Monoclinic Sr2MnV2O9 from first principles

The starting structure is that of Ba2V3O9 (P21), with the V on one of its sites replaced by Mn, and Ba replaced by Sr.

VASP relaxed the atoms and the lattice in PBE+U, with PBE PAW potentials (O, V_pv, Mn_pv, Sr_sv), a 520 eV cutoff, Gaussian smearing of 0.05 eV, U = 3.25 eV on V d, U = 3.9 eV on Mn d and 3×4×3 k-points along the computed cell's own vectors. r2SCAN was run once at that geometry, with no U, from the same starting spins. The spins are collinear and spin–orbit coupling is left out, so no moment has an orbital part. An atom's moment is the part within a sphere round it, so the atoms' moments needn't add up to the cell's. In a test, such moments on V to Ni lay typically 0.2 to 0.4 μB from measured ordered moments. In a test, a search of spin orders like the one below ended with antiparallel spins for three in four known antiferromagnets, and with parallel ones for seven in eight ferromagnets.

Computing times, on virtual CPUs of a shared server
Method | k-points | Work | Runs | Total CPU time
PBE+U (VASP) | 3×4×3 | 1 cell of 28 atoms, relaxed | 16 | 15 h
r2SCAN (VASP) | 3×4×3 | 1 cell of 28 atoms, fixed geometry | 1 | 1.9 h
A total includes any relaxation, mostly from another method's geometry, and further runs for band edges, spin states, other properties or references, whose cells and meshes can differ.

The PBE+U formation energy is against the pure elements, each relaxed by the same method but with no U on V or Mn. It includes the fitted corrections of Wang et al. (2021) that the Materials Project uses: −0.687 eV for each O, −1.700 eV for each V and −1.668 eV for each Mn. In a test on known compounds, such values lay typically 0.05 eV per atom from measured enthalpies, and over 0.18 in one case of ten. It doesn't show whether the crystal is stable against other compounds.

The crystal is monoclinic, P21 (No. 4), with a = 8.297 Å, b = 5.857 Å, c = 9.073 Å, β = 114.5°. These and the sites are of the conventional cell, and the computed one has 28 atoms.

Element | Site | Position | Spin moment in PBE+U (μB) | Spin moment in r2SCAN (μB)
O | 2a | 0.3225, 0.2579, 0.3918 | −0.03 | −0.02
O | 2a | 0.0191, 0.0222, 0.1685 | 0.01 | 0.06
O | 2a | 0.0031, 0.4860, 0.1961 | 0.00 | 0.06
O | 2a | 0.6497, 0.2496, 0.5934 | −0.07 | −0.07
O | 2a | 0.4321, 0.0059, 0.6897 | −0.01 | 0.00
O | 2a | 0.6378, 0.2421, 0.0801 | 0.00 | 0.00
O | 2a | 0.0061, 0.1875, 0.4417 | −0.02 | 0.05
O | 2a | 0.5508, 0.0057, 0.3037 | −0.01 | −0.01
O | 2a | 0.2908, 0.2798, 0.0462 | −0.01 | −0.01
V | 2a | 0.5008, 0.0124, 0.5001 | 1.02 | 1.00
V | 2a | 0.5075, 0.2601, 0.1821 | 0.03 | 0.03
Mn | 2a | 0.0827, 0.2429, 0.3031 | 1.96 | 1.76
Sr | 2a | 0.1985, 0.7328, 0.0928 | 0.01 | 0.01
Sr | 2a | 0.1939, 0.2860, 0.7390 | 0.00 | 0.00

Property | Method and value
Net spin moment of the 28-atom cell | PBE+U gives 6.00 μB, r2SCAN gives 5.98 μB
Formation energy | PBE+U gives −2.545 eV/atom
Volume | PBE+U gives 14.33 Å³ per atom

In PBE+U the state given has parallel spins, and a gap at the computed k-points. Its spins started with sizes of 3 μB on V and 5 μB on Mn. The crystal was first relaxed from a start with parallel spins, and two other patterns of signs were then tried at that geometry. The first state is the one given. The nearest other had antiparallel spins that don't cancel, with a net moment of 2.00 μB for this cell, and lay 3 meV per atom of Mn or V above it. So small a difference leaves the true order open. The relaxation kept the symmetry of the atoms and their starting spins. Any distortions of under 0.02 Å were then averaged out.